Computed properties of Zr3Ru2NiGa3 (P-62m)

The starting structure is a calculated one from the Open Quantum Materials Database.

Method
We optimised the atoms and lattice with plane-wave r2SCAN in our DFT code, keeping the symmetry. We then ran the hybrid HSE06 (our DFT code) on the result. For comparison we relaxed it with PBEsol (our DFT code) and the machine-learned potential PET-OMat-S.

Computing times, on virtual CPUs of a shared Intel Xeon server
Method | k-points | One run
r2SCAN (our DFT code) | 5×5×10 | 1.8 min on 2 CPUs
r2SCAN (VASP) | 5×5×10 | not given
PBEsol (our DFT code) | 5×5×10 | 96 s on 1 CPU
r2SCAN (our DFT code, second run) | 5×5×10 | 93 s on 1 CPU
HSE06 (our DFT code) | 5×5×10 | 5.3 min on 6 CPUs
PET-OMat-S | n/a | under 1 s on 1 CPU
One run is the wall time to compute the 9-atom cell from scratch, at fixed geometry with those k-points, plus any analysis of its bands, orbitals and charges, which differs between methods.

The properties listed below are for a state with no moment on Ni. HSE06 tends to make a metal's bands too wide and its moments too large, so a GGA is often nearer to measurement. The density of states is a broadened average over interpolated bands, and can be 20% or more from the value at the Fermi level itself.

Structure
The crystal is hexagonal (P-62m). Its primitive cell in POSCAR format:
Zr3Ru2NiGa3
1.0
7.1539 0 0
-3.5769 6.1955 0
0 0 3.3334
Ni Ga Zr Ru
1 3 3 2
Direct
0 0 0
0 0.2558 0.5
0.2558 0 0.5
0.7442 0.7442 0.5
0 0.6015 0
0.6015 0 0
0.3985 0.3985 0
0.6667 0.3333 0.5
0.3333 0.6667 0.5

Properties
Formation energy (eV/atom): r2SCAN gives −0.673, PBEsol gives −0.646, PET-OMat-S gives −0.607
Volume per atom (Å³): r2SCAN gives 16.42, PBEsol gives 16.08, PET-OMat-S gives 16.72
Bulk modulus (GPa): PBEsol gives 165, PET-OMat-S gives 143
Density of states at E_F (states/eV per atom): r2SCAN gives 0.62, HSE06 gives 0.53, PBEsol gives 0.65
Shear modulus (GPa): PBEsol gives 71, PET-OMat-S gives 56
Debye temperature from elasticity (K): PBEsol gives 381, PET-OMat-S gives 340
Highest phonon at Γ (cm⁻¹): PBEsol gives 238, PET-OMat-S gives 224

It has no band gap in r2SCAN. It has none in HSE06 either.

Stability
At 0 K, PBEsol finds no imaginary vibration at the zone centre.